Crystal record: Zn2SnPbAs4 (Ama2)

This crystal was modelled from ZnSnAs2 (I-42d) by replacing 50% of the Sn by Ge in an ordered pattern, then rearranging the Zn and Ge atoms into a pattern of space group Ama2, then replacing Ge by Pb.

Method
We optimised the atoms and lattice with plane-wave r2SCAN in VASP, keeping the symmetry. For comparison we relaxed it with PBEsol (VASP) and the machine-learned potential SevenNet-0.

Computing times, on virtual CPUs of a shared Intel Xeon server
Method | k-points | One run
r2SCAN (VASP) | 5×5×4 | not given
r2SCAN (GPAW) | 5×5×4 | 29 min on 8 CPUs
PBEsol (VASP) | 5×5×4 | not given
MS-PBEl (VASP) | 5×5×4 | not given
HSE06 (VASP) | 6×6×4 | not given
SevenNet-0 | n/a | under 1 s on 1 CPU
One run is the wall time to compute the 16-atom cell from scratch, at fixed geometry with those k-points, plus any analysis of its bands, orbitals and charges, which differs between methods. HSE06 (VASP) takes its exact exchange from every second k-point along each axis.

Structure
The crystal is orthorhombic (Ama2). Its primitive cell in extended XYZ format, in Å:
16
Lattice="-2.9591 -2.9591 -5.9397 -2.9591 -2.9591 5.9397 -5.908 5.908 0" pbc="T T T"
Zn -2.957 -0.003 -2.837
Zn -0.12 -0.12 0.009
Zn -5.793 0.115 0.009
Zn -5.911 2.951 -2.837
Pb -5.911 2.951 2.86
Pb -2.957 -0.003 2.86
As -1.425 -1.425 -1.572
As -7.305 -1.397 -1.333
As -7.474 1.254 1.444
As -4.218 -1.398 -4.495
As -4.526 -4.526 -1.333
As -4.488 1.42 -1.572
As -4.654 -1.566 1.444
As -7.306 1.69 -4.495
Sn -2.895 -2.895 -0.016
Sn -3.018 2.89 -0.016

Zn has 4 As at 2.43 to 2.52 Å; Sn has 4 As at 2.60 to 2.66 Å.

Stability
At 0 K, SevenNet-0 finds no imaginary vibration at the zone centre.

Properties
Property | Method and value
Formation energy (eV/atom) | r2SCAN gives −0.179, PBEsol gives −0.054, SevenNet-0 gives −0.103
Volume per atom (Å³) | r2SCAN gives 25.96, PBEsol gives 25.65, SevenNet-0 gives 27.28
Bulk modulus (GPa) | SevenNet-0 gives 49

It has no band gap in r2SCAN. It has none in HSE06 either.